Relaxed structures: Pb2H2O2ClBr

In Pb2H2O2ClBr, every Pb atom was replaced by Ca or Ba. Each began in the structure of Pb2H2O2ClBr, and the atoms and the lattice relaxed within its symmetry.

Pb2H2O2ClBr (P3m1), relaxed in r2SCAN+SOC (our DFT code):
{"group": "P3m1", "cell": {"a": 4.196, "c": 10.226}, "sites": [["Br", "1a", 0, 0, 0.6914], ["Cl", "1b", "1/3", "2/3", 0.1899], ["H", "1c", "2/3", "1/3", 0.3242], ["H", "1c", "2/3", "1/3", 0.8394], ["O", "1c", "2/3", "1/3", 0.419], ["O", "1c", "2/3", "1/3", 0.9343], ["Pb", "1a", 0, 0, 0.9955], ["Pb", "1b", "1/3", "2/3", 0.4804]]}

Pb2H2O2ClBr (P3m1), relaxed in SCAN0 (VASP):
{"group": "P3m1", "cell": {"a": 4.168, "c": 10.182}, "sites": [["Br", "1a", 0, 0, 0.6919], ["Cl", "1b", "1/3", "2/3", 0.1904], ["H", "1c", "2/3", "1/3", 0.3235], ["H", "1c", "2/3", "1/3", 0.8389], ["O", "1c", "2/3", "1/3", 0.4182], ["O", "1c", "2/3", "1/3", 0.9337], ["Pb", "1a", 0, 0, 0.9964], ["Pb", "1b", "1/3", "2/3", 0.481]]}

Ca2H2O2ClBr (P3m1), relaxed in r2SCAN (our DFT code):
{"group": "P3m1", "cell": {"a": 3.898, "c": 10.088}, "sites": [["Br", "1a", 0, 0, 0.6807], ["Ca", "1a", 0, 0, 0.0016], ["Ca", "1b", "1/3", "2/3", 0.4841], ["Cl", "1b", "1/3", "2/3", 0.1797], ["H", "1c", "2/3", "1/3", 0.3258], ["H", "1c", "2/3", "1/3", 0.8424], ["O", "1c", "2/3", "1/3", 0.4216], ["O", "1c", "2/3", "1/3", 0.9383]]}

Ca2H2O2ClBr (P3m1), relaxed in r2SCAN+SOC (our DFT code):
{"group": "P3m1", "cell": {"a": 3.898, "c": 10.087}, "sites": [["Br", "1a", 0, 0, 0.6807], ["Ca", "1a", 0, 0, 0.0016], ["Ca", "1b", "1/3", "2/3", 0.4841], ["Cl", "1b", "1/3", "2/3", 0.1797], ["H", "1c", "2/3", "1/3", 0.3257], ["H", "1c", "2/3", "1/3", 0.8424], ["O", "1c", "2/3", "1/3", 0.4216], ["O", "1c", "2/3", "1/3", 0.9383]]}

Ba2H2O2ClBr (P3m1), relaxed in r2SCAN (our DFT code):
{"group": "P3m1", "cell": {"a": 4.464, "c": 10.624}, "sites": [["Ba", "1a", 0, 0, 0.9987], ["Ba", "1b", "1/3", "2/3", 0.4819], ["Br", "1a", 0, 0, 0.6837], ["Cl", "1b", "1/3", "2/3", 0.1815], ["H", "1c", "2/3", "1/3", 0.3283], ["H", "1c", "2/3", "1/3", 0.8449], ["O", "1c", "2/3", "1/3", 0.4192], ["O", "1c", "2/3", "1/3", 0.9359]]}

Ba2H2O2ClBr (P3m1), relaxed in r2SCAN+SOC (our DFT code):
{"group": "P3m1", "cell": {"a": 4.464, "c": 10.625}, "sites": [["Ba", "1a", 0, 0, 0.9987], ["Ba", "1b", "1/3", "2/3", 0.4819], ["Br", "1a", 0, 0, 0.6837], ["Cl", "1b", "1/3", "2/3", 0.1815], ["H", "1c", "2/3", "1/3", 0.3283], ["H", "1c", "2/3", "1/3", 0.8449], ["O", "1c", "2/3", "1/3", 0.4192], ["O", "1c", "2/3", "1/3", 0.9359]]}

Ba2H2O2ClBr (P3m1), relaxed in SCAN0 (VASP):
{"group": "P3m1", "cell": {"a": 4.436, "c": 10.579}, "sites": [["Ba", "1a", 0, 0, 0.9988], ["Ba", "1b", "1/3", "2/3", 0.4828], ["Br", "1a", 0, 0, 0.6842], ["Cl", "1b", "1/3", "2/3", 0.182], ["H", "1c", "2/3", "1/3", 0.3283], ["H", "1c", "2/3", "1/3", 0.8439], ["O", "1c", "2/3", "1/3", 0.4192], ["O", "1c", "2/3", "1/3", 0.9349]]}

Ca2H2O2ClBr (P3m1), held on the lattice of Pb2H2O2ClBr, relaxed in r2SCAN (our DFT code):
{"group": "P3m1", "cell": {"a": 4.196, "c": 10.247}, "sites": [["Br", "1a", 0, 0, 0.673], ["Ca", "1a", 0, 0, 0.9981], ["Ca", "1b", "1/3", "2/3", 0.4792], ["Cl", "1b", "1/3", "2/3", 0.1734], ["H", "1c", "2/3", "1/3", 0.3313], ["H", "1c", "2/3", "1/3", 0.8494], ["O", "1c", "2/3", "1/3", 0.4258], ["O", "1c", "2/3", "1/3", 0.9439]]}

Ca2H2O2ClBr (P3m1), held on the lattice of Pb2H2O2ClBr, relaxed in PBEsol (our DFT code):
{"group": "P3m1", "cell": {"a": 4.161, "c": 10.13}, "sites": [["Br", "1a", 0, 0, 0.6746], ["Ca", "1a", 0, 0, 0.998], ["Ca", "1b", "1/3", "2/3", 0.4795], ["Cl", "1b", "1/3", "2/3", 0.1745], ["H", "1c", "2/3", "1/3", 0.3298], ["H", "1c", "2/3", "1/3", 0.8472], ["O", "1c", "2/3", "1/3", 0.4265], ["O", "1c", "2/3", "1/3", 0.944]]}

Ca2H2O2ClBr (P3m1), held on the lattice of Pb2H2O2ClBr, relaxed in r2SCAN+SOC (our DFT code):
{"group": "P3m1", "cell": {"a": 4.196, "c": 10.225}, "sites": [["Br", "1a", 0, 0, 0.6733], ["Ca", "1a", 0, 0, 0.998], ["Ca", "1b", "1/3", "2/3", 0.4791], ["Cl", "1b", "1/3", "2/3", 0.1737], ["H", "1c", "2/3", "1/3", 0.3311], ["H", "1c", "2/3", "1/3", 0.8492], ["O", "1c", "2/3", "1/3", 0.4257], ["O", "1c", "2/3", "1/3", 0.9439]]}

Ca2H2O2ClBr (P3m1), held on the lattice of Pb2H2O2ClBr, relaxed in HSE06 (our DFT code):
{"group": "P3m1", "cell": {"a": 4.216, "c": 10.268}, "sites": [["Br", "1a", 0, 0, 0.6713], ["Ca", "1a", 0, 0, 0.9987], ["Ca", "1b", "1/3", "2/3", 0.4797], ["Cl", "1b", "1/3", "2/3", 0.1719], ["H", "1c", "2/3", "1/3", 0.3321], ["H", "1c", "2/3", "1/3", 0.8502], ["O", "1c", "2/3", "1/3", 0.426], ["O", "1c", "2/3", "1/3", 0.9442]]}
